Relaxed structures: Sc3AlN4

One point defect at a time was put into Sc3AlN4: N vacancy (next to 2 Al and 4 Sc); Al vacancy; Al-on-Sc antisite (site 2 of 2). The perfect cell has 32 atoms. Its lattice was held, and the atoms relaxed.

A neutral N vacancy (next to 2 Al and 4 Sc) in Sc3AlN4 (C2/m), 32-atom cell, relaxed in PBE:
31
Lattice="-5.1651 -4.6797 -0.0195 -4.2461 1.5599 -5.3681 6.0842 -1.5599 -5.3291" pbc="T T T"
N 0.457 -1.552 -9.974
Sc -0.938 -3.059 -9.38
N -2.464 -1.551 -8.661
Al -3.852 -3.029 -7.998
Al 1.322 -1.65 -7.979
N 0.052 -3.131 -7.409
N 0.077 0.005 -7.421
Sc -1.418 -4.676 -6.67
Sc -6.604 -3.118 -6.704
Sc -1.429 -1.565 -6.714
N -2.845 -3.13 -6.111
N 2.315 -1.552 -6.099
N -2.844 0.004 -6.055
Sc -4.238 -1.551 -5.365
Sc 0.925 -0.002 -5.366
Sc 0.929 -3.128 -5.337
N -0.478 -4.687 -4.656
N -5.651 -3.12 -4.644
N -0.481 -1.56 -4.642
Sc -1.915 -3.128 -4.001
Sc 3.269 -1.544 -3.972
Sc -1.849 -0.063 -4.031
N -3.392 -4.682 -3.307
N -3.378 -1.567 -3.314
Al -4.725 -3.138 -2.724
Al 0.472 -1.552 -2.681
N -0.856 -3.115 -2.062
N -0.86 0.006 -2.049
Sc -2.353 -1.558 -1.377
N -3.756 -3.121 -0.695
Sc -0.013 0 -0.042

A neutral Al vacancy in Sc3AlN4 (C2/m), 32-atom cell, spin-polarized, relaxed in PBE:
{"group": "P-1", "cell": {"a": 6.97, "b": 7.02, "c": 8.237, "alpha": 90.34, "beta": 114.73, "gamma": 107.53}, "sites": [["Al", "1c", 0, 0.5, 0], ["Al", "2i", 0.496, 0.245, 0.7472], ["N", "2i", 0.0627, 0.2223, 0.094], ["N", "2i", 0.0654, 0.6998, 0.6001], ["N", "2i", 0.1872, 0.6569, 0.2699], ["N", "2i", 0.2096, 0.1655, 0.7966], ["N", "2i", 0.3064, 0.5945, 0.9804], ["N", "2i", 0.335, 0.1042, 0.4778], ["N", "2i", 0.4379, 0.519, 0.6585], ["N", "2i", 0.4403, 0.0257, 0.1606], ["Sc", "2i", 0.123, 0.9396, 0.1937], ["Sc", "2i", 0.1241, 0.4255, 0.6883], ["Sc", "2i", 0.2473, 0.8757, 0.8721], ["Sc", "2i", 0.2483, 0.3705, 0.378], ["Sc", "2i", 0.365, 0.8168, 0.5596], ["Sc", "2i", 0.3795, 0.3163, 0.0663]]}

A neutral Al-on-Sc antisite (site 2 of 2) in Sc3AlN4 (C2/m), 32-atom cell, relaxed in PBE:
32
Lattice="-5.1651 -4.6797 -0.0195 -4.2461 1.5599 -5.3681 6.0842 -1.5599 -5.3291" pbc="T T T"
N 0.442 -1.56 -9.987
Sc -0.977 -3.119 -9.357
N -2.477 -4.674 -8.653
N -2.466 -1.562 -8.654
Al -3.832 -3.108 -8.114
Al 1.353 -1.526 -8.013
N 0.06 -3.109 -7.401
N 0.056 0.009 -7.402
Sc -6.592 -3.112 -6.757
Sc -1.437 -4.666 -6.702
Sc -1.438 -1.568 -6.695
N 2.319 -1.557 -6.052
N -2.855 -0.005 -6.071
N -2.792 -3.119 -5.958
Sc -4.229 -1.58 -5.351
Sc -4.234 -4.663 -5.343
Sc 0.912 -3.114 -5.35
N -5.649 -3.124 -4.671
N -0.515 -4.635 -4.614
N -0.509 -1.599 -4.604
Al -1.85 -3.114 -4.021
Sc 3.251 -1.54 -3.988
Sc -1.903 -0.022 -4.002
N -3.346 -4.626 -3.329
N -3.337 -1.628 -3.334
Al -4.671 -3.123 -2.708
Al 0.429 -1.595 -2.681
N -0.878 -3.13 -2.133
N -0.866 -0.006 -2.054
Sc -2.348 -1.575 -1.39
N -3.763 -3.121 -0.718
Sc -0.008 -0.003 -0.008
